Relaxed structures: Sn2GeSi5

One point defect at a time was put into Sn2GeSi5: Si-on-Ge antisite (site 2 of 2); Si interstitial. The perfect cell has 64 atoms. Its lattice was held, and the atoms relaxed.

Sn2GeSi5 (P3m1), relaxed in r2SCAN:
{"group": "P3m1", "cell": {"a": 4.051, "c": 26.856}, "sites": [["Ge", "1a", 0, 0, 0.5088], ["Ge", "1c", "2/3", "1/3", 0.1414], ["Si", "1a", 0, 0, 0.0252], ["Si", "1a", 0, 0, 0.113], ["Si", "1a", 0, 0, 0.2581], ["Si", "1a", 0, 0, 0.5987], ["Si", "1a", 0, 0, 0.7763], ["Si", "1a", 0, 0, 0.8645], ["Si", "1c", "2/3", "1/3", 0.2319], ["Si", "1c", "2/3", "1/3", 0.3921], ["Si", "1c", "2/3", "1/3", 0.4799], ["Si", "1c", "2/3", "1/3", 0.8914], ["Sn", "1a", 0, 0, 0.3554], ["Sn", "1c", "2/3", "1/3", 0.6349], ["Sn", "1c", "2/3", "1/3", 0.7399], ["Sn", "1c", "2/3", "1/3", 0.9886]]}

A neutral Si-on-Ge antisite (site 2 of 2) in Sn2GeSi5 (P3m1), 64-atom cell, relaxed in r2SCAN:
{"group": "P3m1", "cell": {"a": 8.102, "c": 26.856}, "sites": [["Ge", "1c", "2/3", "1/3", 0.4914], ["Ge", "3d", 0.1667, 0.3334, 0.4913], ["Ge", "3d", 0.5002, 0.0004, 0.8586], ["Si", "1a", 0, 0, 0.1087], ["Si", "1a", 0, 0, 0.5201], ["Si", "1a", 0, 0, 0.6079], ["Si", "1a", 0, 0, 0.7696], ["Si", "1a", 0, 0, 0.8586], ["Si", "1c", "2/3", "1/3", 0.1353], ["Si", "1c", "2/3", "1/3", 0.2235], ["Si", "1c", "2/3", "1/3", 0.4014], ["Si", "1c", "2/3", "1/3", 0.7419], ["Si", "1c", "2/3", "1/3", 0.8869], ["Si", "1c", "2/3", "1/3", 0.9747], ["Si", "3d", 0.0001, 0.5001, 0.5203], ["Si", "3d", 0.0002, 0.5001, 0.1084], ["Si", "3d", 0.0003, 0.5002, 0.6081], ["Si", "3d", 0.1647, 0.3293, 0.8866], ["Si", "3d", 0.1663, 0.3325, 0.9745], ["Si", "3d", 0.1665, 0.333, 0.7422], ["Si", "3d", 0.1667, 0.3334, 0.4013], ["Si", "3d", 0.1667, 0.3335, 0.1354], ["Si", "3d", 0.1667, 0.3335, 0.2236], ["Si", "3d", 0.5, 0, 0.7682], ["Sn", "1a", 0, 0, 0.0116], ["Sn", "1a", 0, 0, 0.26], ["Sn", "1a", 0, 0, 0.365], ["Sn", "1c", "2/3", "1/3", 0.6446], ["Sn", "3d", 0.0003, 0.5001, 0.011], ["Sn", "3d", 0.1664, 0.3328, 0.6449], ["Sn", "3d", 0.5001, 0.0001, 0.3651], ["Sn", "3d", 0.5001, 0.0002, 0.2601]]}

A neutral Si-on-Ge antisite (site 2 of 2) in Sn2GeSi5 (P3m1), 64-atom cell, relaxed in PBEsol:
{"group": "P3m1", "cell": {"a": 8.08, "c": 26.753}, "sites": [["Ge", "1a", 0, 0, 0.4918], ["Ge", "3d", 0.3325, 0.1663, 0.8586], ["Ge", "3d", 0.5, 0.0001, 0.4916], ["Si", "1a", 0, 0, 0.1347], ["Si", "1a", 0, 0, 0.2231], ["Si", "1a", 0, 0, 0.4016], ["Si", "1a", 0, 0, 0.7424], ["Si", "1a", 0, 0, 0.8865], ["Si", "1a", 0, 0, 0.9744], ["Si", "1b", "1/3", "2/3", 0.1086], ["Si", "1b", "1/3", "2/3", 0.5203], ["Si", "1b", "1/3", "2/3", 0.6081], ["Si", "1b", "1/3", "2/3", 0.7697], ["Si", "1b", "1/3", "2/3", 0.8586], ["Si", "3d", 0.0007, 0.5004, 0.7431], ["Si", "3d", 0.001, 0.5005, 0.974], ["Si", "3d", 0.0045, 0.5022, 0.8859], ["Si", "3d", 0.3327, 0.1663, 0.7681], ["Si", "3d", 0.3334, 0.1667, 0.1082], ["Si", "3d", 0.3335, 0.1667, 0.5205], ["Si", "3d", 0.3339, 0.167, 0.6085], ["Si", "3d", 0.5, 0, 0.4015], ["Si", "3d", 0.5, 0.0001, 0.1349], ["Si", "3d", 0.5001, 0.0001, 0.2232], ["Sn", "1a", 0, 0, 0.6452], ["Sn", "1b", "1/3", "2/3", 0.0115], ["Sn", "1b", "1/3", "2/3", 0.2599], ["Sn", "1b", "1/3", "2/3", 0.3648], ["Sn", "3d", 0.0007, 0.5004, 0.6457], ["Sn", "3d", 0.3331, 0.1666, 0.2599], ["Sn", "3d", 0.3332, 0.1666, 0.3649], ["Sn", "3d", 0.3339, 0.1669, 0.0109]]}

A neutral Si interstitial in Sn2GeSi5 (P3m1), 64-atom cell, relaxed in r2SCAN:
65
Lattice="8.1017 0 0 -4.0508 7.0163 0 0 0 26.8565" pbc="T T T"
Sn 2.02 1.166 0.234
Sn 6.068 1.103 0.35
Sn 0.04 4.629 0.347
Sn 4.111 4.608 0.323
Si 1.943 1.117 2.81
Si 4.064 4.574 2.939
Si 5.986 1.096 2.977
Si 0.009 4.594 2.973
Si 3.989 6.938 3.527
Si -0.148 6.959 3.604
Si 2.049 3.402 3.69
Si 6.102 3.416 3.705
Si -1.155 6.904 5.745
Si -3.49 6.949 5.757
Si -1.858 3.268 6.077
Si 2.229 3.483 6.086
Sn 5.691 0.762 6.907
Sn 0.121 4.937 6.925
Sn 4.311 4.726 7.002
Si 3.251 1.602 7.264
Sn 0.305 1.914 7.465
Sn 2.332 1.248 9.765
Sn 6.282 1.187 9.752
Sn 0.123 4.75 9.781
Sn 4.214 4.752 9.818
Si 2.165 3.587 10.748
Si 4.289 0.037 10.841
Si 0.246 0.09 10.752
Si -1.879 3.528 10.751
Ge 0.173 0.026 13.169
Ge 4.203 0.023 13.227
Ge -1.868 3.526 13.17
Ge 2.176 3.541 13.169
Si 4.208 4.697 13.944
Si 2.176 1.202 13.967
Si 6.24 1.186 13.958
Si 0.15 4.691 13.967
Si 2.153 1.182 16.319
Si 6.213 1.174 16.312
Si 0.125 4.679 16.32
Si 4.176 4.681 16.303
Sn 0.127 0.003 17.301
Sn 4.176 0.01 17.295
Sn -1.908 3.513 17.299
Sn 2.148 3.52 17.306
Si -1.946 3.496 19.907
Si 2.107 3.498 19.915
Si -3.971 7.004 19.911
Si 0.079 7.007 19.907
Si 2.101 1.155 20.631
Si 6.152 1.155 20.626
Si 0.074 4.665 20.621
Si 4.132 4.664 20.628
Ge 0.054 4.65 23.047
Ge 2.08 1.139 23.064
Ge 6.132 1.141 23.056
Ge 4.116 4.65 23.054
Si -1.966 3.475 23.842
Si 2.081 3.49 23.813
Si -4.008 6.982 23.841
Si 0.055 6.982 23.835
Si -1.967 3.439 26.202
Si 2.066 3.51 26.161
Si 0.003 6.966 26.192
Si 4.049 6.958 26.199

A neutral Si interstitial in Sn2GeSi5 (P3m1), 64-atom cell, relaxed in PBEsol:
65
Lattice="8.08 0 0 -4.04 6.9975 0 0 0 26.7526" pbc="T T T"
Sn 2.003 1.192 0.237
Sn 4.121 4.602 0.335
Sn 6.043 1.098 0.353
Sn 0.046 4.634 0.36
Si 1.929 1.112 2.811
Si 4.039 4.57 2.947
Si 5.957 1.122 2.972
Si 0.013 4.597 2.982
Si 3.956 6.934 3.507
Si -0.142 6.956 3.601
Si 2.035 3.386 3.68
Si 6.08 3.435 3.695
Si -1.181 6.95 5.727
Si -3.521 6.985 5.746
Si -1.849 3.265 6.061
Si 2.215 3.477 6.067
Sn 5.727 0.71 6.744
Sn 0.107 4.959 6.864
Sn 4.302 4.734 6.966
Si 3.312 1.647 7.26
Sn 0.335 1.949 7.5
Sn 6.26 1.147 9.634
Sn 2.361 1.215 9.729
Sn 0.095 4.693 9.709
Sn 4.182 4.731 9.773
Si 0.248 0.089 10.694
Si -1.902 3.469 10.684
Si 2.143 3.553 10.699
Si 0.269 6.979 10.789
Ge 0.173 0.014 13.108
Ge -1.863 3.496 13.106
Ge 2.167 3.519 13.116
Ge 4.198 0.011 13.177
Si 2.169 1.189 13.907
Si 6.228 1.172 13.905
Si 0.146 4.666 13.909
Si 4.197 4.672 13.88
Si 4.163 4.662 16.236
Si 2.145 1.175 16.256
Si 6.193 1.158 16.254
Si 0.116 4.656 16.258
Sn 0.121 6.993 17.248
Sn -1.907 3.488 17.252
Sn 2.143 3.503 17.259
Sn -3.91 6.988 17.254
Si -1.939 3.481 19.853
Si 2.104 3.486 19.864
Si -3.957 6.98 19.858
Si 0.079 6.984 19.854
Si 6.139 1.15 20.55
Si 0.076 4.651 20.543
Si 2.097 1.15 20.556
Si 4.124 4.649 20.552
Ge 2.076 1.137 22.987
Ge 6.117 1.149 22.975
Ge 0.055 4.642 22.965
Ge 4.102 4.644 22.974
Si -1.96 3.476 23.742
Si 2.076 3.484 23.708
Si -3.998 6.97 23.741
Si 0.059 6.967 23.731
Si -1.944 3.428 26.1
Si 2.07 3.53 26.055
Si 4.036 6.943 26.098
Si -0.015 6.96 26.086
